Relaxed structures: Si2CO6

One point defect at a time was put into Si2CO6: O vacancy (site 3 of 3); Si vacancy; H interstitial. The perfect cell has 36 atoms. Its lattice was held, and the atoms relaxed.

A neutral O vacancy (site 3 of 3) in Si2CO6 (C2), 36-atom cell, relaxed in PBEsol (GPAW):
35
Lattice="-0.0474 4.8456 5.0954 -0.0474 -4.8456 5.0954 7.5645 0 -0.0741" pbc="T T T"
O 3.462 -0.705 1.134
Si 2.018 -1.316 1.641
Si 5.82 1.036 1.705
O 5.303 -2.367 2.44
O 2.385 2.157 2.383
O 1.268 -0.244 2.625
O 5.168 2.189 2.678
Si 5.592 -0.981 3.253
Si 1.682 1.124 3.42
O 4.089 -0.589 3.903
O 0.23 1.744 3.933
O 0.213 -3.186 4.022
O 6.486 -1.415 4.611
O 2.65 -3.954 4.807
O 2.597 0.878 4.768
O 6.452 3.336 4.768
C 7.484 -2.314 4.994
C 3.735 0.117 5.038
C 3.726 -4.776 5.121
C -0.032 2.491 5.075
O 4.827 -3.999 5.425
O 1.048 -1.559 5.369
O 4.761 0.977 5.394
O 1.069 3.276 5.379
O 7.124 -3.057 6.13
O 3.46 -0.753 6.09
O 7.266 1.629 6.053
Si 2.013 -1.309 6.679
Si 5.78 1.215 6.667
O 6.007 -0.127 7.549
O 2.315 2.187 7.572
O 1.352 -0.257 7.738
Si 5.415 -1.267 8.552
Si 1.635 1.103 8.582
O 3.953 -0.755 9.133

A neutral H interstitial in Si2CO6 (C2), 36-atom cell, spin-polarized, relaxed in PBEsol (GPAW):
37
Lattice="-0.0474 4.8456 5.0954 -0.0474 -4.8456 5.0954 7.5645 0 -0.0741" pbc="T T T"
O 3.497 -0.719 1.005
Si 5.825 1.139 1.597
Si 2.052 -1.203 1.66
O 6.209 -0.25 2.334
O 2.425 2.239 2.362
O 1.437 -0.142 2.732
O 5.133 2.153 2.665
Si 5.512 -1.332 3.329
Si 1.755 1.259 3.474
O 4.004 -0.849 3.657
O 0.309 1.948 3.908
O 0.22 -3.111 4.044
H 3.661 -1.179 4.523
O 6.39 -1.49 4.729
O 2.663 -3.89 4.783
O 6.376 3.321 4.793
O 2.623 1.226 4.865
C 3.747 -4.72 5.044
C 7.472 -2.287 5.044
C -0.031 2.587 5.09
O 4.824 -3.912 5.365
O 0.991 -1.458 5.399
O 4.815 0.955 5.4
O 0.957 3.468 5.487
C 3.522 0.702 5.709
O 7.332 1.617 6.001
O 3.325 -0.62 6.073
O 7.205 -3.066 6.155
Si 5.918 1.064 6.636
Si 1.928 -1.236 6.734
O 6.17 -0.345 7.405
O 2.249 2.247 7.539
O 5.305 2.078 7.713
O 1.302 -0.197 7.802
Si 5.44 -1.298 8.512
Si 1.624 1.184 8.586
O 4.005 -0.623 9.005
